Relaxed structures: LaLuO3

Films of LaLuO3 with (001) faces were cut to different thicknesses. Each has the bulk's composition, and bare surfaces. Indices refer to the conventional cell of the ordered crystal (Pnma). The in-plane lattice was held at the bulk's, and all atoms relaxed.

The (001) surface of LaLuO3 (Pnma), 5.8 Å film, relaxed in PBEsol (VASP):
20
Lattice="5.9818 0 0 0 8.3321 0 0 0 18.1516" pbc="T T F"
O 0.942 4.421 6.846
O 0.942 8.077 6.846
O 2.759 2.083 7.063
La 0.37 2.083 7.612
Lu 2.898 0.068 7.685
Lu 2.898 4.098 7.685
La 5.963 6.249 7.662
O 3.468 6.249 8.029
O 4.834 0.534 8.715
O 4.834 3.632 8.715
O 1.843 0.534 9.437
O 1.843 3.632 9.437
O 0.477 6.249 10.122
Lu 5.889 0.068 10.466
La 3.361 2.083 10.54
Lu 5.889 4.098 10.466
La 2.972 6.249 10.49
O 5.75 2.083 11.088
O 3.933 4.421 11.306
O 3.933 8.077 11.306

The (001) surface of LaLuO3 (Pnma), 8.7 Å film, relaxed in PBEsol (VASP):
30
Lattice="5.9818 0 0 0 8.3321 0 0 0 21.0447" pbc="T T F"
O 3.31 2.083 6.886
O 0.712 4.274 6.865
O 0.712 8.224 6.865
La 5.615 2.083 7.386
La 5.727 6.249 7.542
Lu 2.705 0.105 7.639
Lu 2.705 4.061 7.639
O 3.256 6.249 7.815
O 4.621 0.547 8.867
O 4.621 3.619 8.867
O 1.87 0.502 9.489
O 1.87 3.664 9.489
O 0.314 6.249 9.755
Lu 0 0 10.522
La 3.287 2.083 10.483
Lu 0 4.166 10.522
La 2.695 6.249 10.562
O 5.667 2.083 11.289
O 4.111 4.668 11.556
O 4.111 7.83 11.556
O 1.36 4.713 12.178
O 1.36 7.785 12.178
O 2.726 2.083 13.229
Lu 3.277 4.271 13.406
Lu 3.277 8.227 13.406
La 0.254 2.083 13.502
La 0.367 6.249 13.659
O 5.27 0.108 14.18
O 5.27 4.058 14.18
O 2.671 6.249 14.159

The (001) surface of LaLuO3 (Pnma), 11.6 Å film, relaxed in PBEsol (VASP):
40
Lattice="5.9818 0 0 0 8.3321 0 0 0 23.9378" pbc="T T F"
O 0.86 4.327 6.857
O 0.86 8.171 6.857
O 2.649 2.083 7.216
La 0.201 2.083 7.447
La 5.824 6.249 7.556
Lu 2.836 0.025 7.712
Lu 2.836 4.141 7.712
O 3.428 6.249 7.798
O 4.776 0.575 8.773
O 4.776 3.591 8.773
O 2.008 0.317 9.593
O 2.008 3.849 9.593
O 0.344 6.249 9.782
La 3.388 2.083 10.384
Lu 0.032 0.012 10.506
Lu 0.032 4.154 10.506
La 2.696 6.249 10.673
O 5.749 2.083 11.228
O 4.267 4.787 11.692
O 4.267 7.711 11.692
O 1.276 4.787 12.245
O 1.276 7.711 12.245
O 2.759 2.083 12.71
La 5.687 6.249 13.264
Lu 3.022 0.012 13.432
Lu 3.022 4.154 13.432
La 0.397 2.083 13.554
O 3.335 6.249 14.156
O 4.999 0.317 14.345
O 4.999 3.849 14.345
O 1.785 0.575 15.165
O 1.785 3.591 15.165
O 0.437 6.249 16.14
Lu 5.827 0.025 16.226
Lu 5.827 4.141 16.226
La 2.834 6.249 16.382
La 3.192 2.083 16.491
O 5.64 2.083 16.722
O 3.851 4.327 17.081
O 3.851 8.171 17.081
